Crystal record: BaSrZnAsSb (Pm)

BaSrZnAsSb was modelled from Ba2ZnAsSb (P21/m) by replacing 50% of the Ba by Sr in an ordered pattern.

Our DFT code relaxed the cell in HSE06, with our DFT code's soft PAW datasets, plane waves to 420 eV, Gaussian smearing of 0.02 eV. A copy was also relaxed with r2SCAN (our DFT code) and the machine-learned potential MACE-MPA-0.

Computing times, on virtual CPUs of a shared AMD EPYC server
Method | k-points | One run
HSE06 (our DFT code) | 3×5×3 | 1.9 min on 2 CPUs
r2SCAN (our DFT code) | 3×5×3 | 85 s on 1 CPU
mBJ (VASP) | 3×5×3 | not given
HLE17 (VASP) | 3×5×3 | not given
DD-PBE0 (VASP) | 2×3×2 | not given
G0W0@r2SCAN (VASP) | 2×3×2 | not given
evGW@r2SCAN (VASP) | 2×3×1 | not given
MACE-MPA-0 | n/a | under 1 s on 1 CPU
One run is the wall time to compute the 10-atom cell from scratch, at fixed geometry with those k-points, plus any analysis of its bands, orbitals and charges, which differs between methods. One run of DD-PBE0 (VASP) leaves out the run for its permittivity.

Spin-orbit coupling is left out of the properties listed below, though the crystal holds Sb.

data_BaSrZnAsSb
_symmetry_space_group_name_H-M 'Pm'
_symmetry_Int_Tables_number 6
_cell_length_a 7.819
_cell_length_b 4.553
_cell_length_c 9.806
_cell_angle_alpha 90
_cell_angle_beta 106.36
_cell_angle_gamma 90
loop_
_atom_site_label
_atom_site_fract_x
_atom_site_fract_y
_atom_site_fract_z
Zn1 0.5048 0.5 0.7299
Zn2 0.492 0 0.2616
As1 0.818 0.5 0.8355
As2 0.176 0 0.1842
Sb1 0.6877 0.5 0.2964
Sb2 0.3098 0 0.683
Sr1 0.1877 0.5 0.3962
Ba1 0.8081 0 0.6033
Ba2 0.2341 0.5 0.968
Sr2 0.7817 0 0.0419

At 0 K, HSE06 finds no imaginary vibration at the zone centre. Its HSE06 energy of mixing from Ba2ZnAsSb and Sr2ZnAsSb in the P21/m structure is +4 meV/atom.

Property | HSE06 | r2SCAN | MACE-MPA-0
Band gap (eV) | 0.95 | 0.65 | n/a
Formation energy (eV/atom) | −1.015 | −1.071 | −0.879
Volume per atom (Å³) | 33.49 | 33.29 | 33.71
Bulk modulus (GPa) | n/a | n/a | 30

In HSE06 the gap is indirect. evGW@r2SCAN tends to overestimate gaps. The self-consistent evGW@r2SCAN in the program VASP gives a band gap of 1.04 eV. LDA in the program VASP disagrees on the band gap, giving 0.16 eV. PBEsol in our DFT code disagrees on the band gap, giving 0.26 eV.